Relaxed structures: GaAl3As4

One point defect at a time was put into GaAl3As4: Al vacancy (site 3 of 3); Ga vacancy. The perfect cell has 32 atoms. Its lattice was held, and the atoms relaxed.

GaAl3As4 (P1), relaxed in PBEsol (VASP):
32
Lattice="5.4427 -2.0091 6.8389 6.6559 6.0274 -0.0029 -7.8691 2.0091 6.8448" pbc="T T T"
As 0.6 2.009 1.281
Al 3.02 2.009 1.711
As 3.63 4.019 2.992
Al -0.604 2.009 3.423
Al 6.052 4.018 3.42
As 0.001 0 4.702
As 6.656 2.009 4.699
As 0.001 4.018 4.702
Ga 2.419 0 5.13
Ga -4.237 2.009 5.133
Ga 2.419 4.018 5.13
As 3.023 2.01 6.412
As -3.633 4.019 6.415
As 9.678 4.019 6.409
As 3.023 6.028 6.412
Al -1.211 0 6.839
Al -7.867 2.009 6.842
Al 5.445 2.009 6.836
Al -1.211 4.018 6.839
As -0.613 2.009 8.123
As 6.043 4.018 8.12
As -0.613 6.027 8.123
Al 1.807 2.009 8.553
Al 8.463 4.018 8.55
Al 1.807 6.028 8.553
As 2.416 0 9.834
As -4.24 2.01 9.837
As 2.416 4.019 9.834
Al -1.817 2.009 10.265
Al 4.839 4.018 10.262
As -1.213 0 11.544
Ga 1.206 4.018 11.972

A neutral Al vacancy (site 3 of 3) in GaAl3As4 (P1), 32-atom cell, relaxed in PBEsol (VASP):
31
Lattice="5.4427 -2.0091 6.8389 6.6559 6.0274 -0.0029 -7.8691 2.0091 6.8448" pbc="T T T"
As 0.592 2.019 1.283
Al 3.026 2.009 1.702
As 3.626 4.029 3.012
Al -0.668 2.035 3.409
Al 6.06 4.016 3.422
As 0 0.014 4.694
As 6.647 2 4.717
As 0.004 4.027 4.702
Ga -4.218 2.011 5.056
Ga 2.436 0.078 5.173
Ga 2.436 3.974 5.181
As -3.616 4.004 6.407
As 9.661 4.026 6.394
As 3.043 6.041 6.413
As 2.877 2.016 6.632
Al 5.436 -2.004 6.836
Al 5.356 2.01 6.842
Al -1.164 0.054 6.876
Al -1.16 3.96 6.874
As 6.02 4.016 8.12
As -0.605 6.022 8.12
As -0.36 2.004 8.167
Al 8.451 4.072 8.567
Al 1.827 5.972 8.585
As 2.35 0.175 9.716
As 2.327 3.799 9.692
As -4.198 2.01 9.848
Al -1.744 2.004 10.222
Al 4.75 4.004 10.242
As -1.225 -0.016 11.538
Ga 1.242 4.007 11.898

A neutral Ga vacancy in GaAl3As4 (P1), 32-atom cell, relaxed in PBEsol (VASP):
31
Lattice="5.4427 -2.0091 6.8389 6.6559 6.0274 -0.0029 -7.8691 2.0091 6.8448" pbc="T T T"
As 0.598 2.014 1.285
Al 3.03 1.964 1.771
As 3.649 4.037 2.993
As 3.505 0.005 3.207
Al -0.554 1.941 3.466
Al 6.096 4.079 3.465
As 6.638 2.005 4.696
As 0.006 4.013 4.698
As 0.261 -0.005 4.762
Ga -4.235 2.01 5.121
Ga 2.434 3.976 5.159
As 2.936 1.822 6.265
As 9.618 4.169 6.283
As -3.64 4.024 6.439
As 3.055 6.037 6.426
Al 5.387 -1.986 6.82
Al -1.145 -0.005 6.791
Al 5.362 1.99 6.815
Al -1.203 4.019 6.843
As -0.619 1.999 8.134
As 6.028 4.003 8.107
As -0.618 6.043 8.121
Al 1.841 1.993 8.488
Al 8.479 4.022 8.48
Al 1.817 6.101 8.601
As 2.436 -0.014 9.827
As 2.4 4.018 9.815
Al -1.902 2.011 10.26
Al 4.831 4.021 10.256
As -1.22 0.01 11.54
Ga 1.195 4.065 11.986
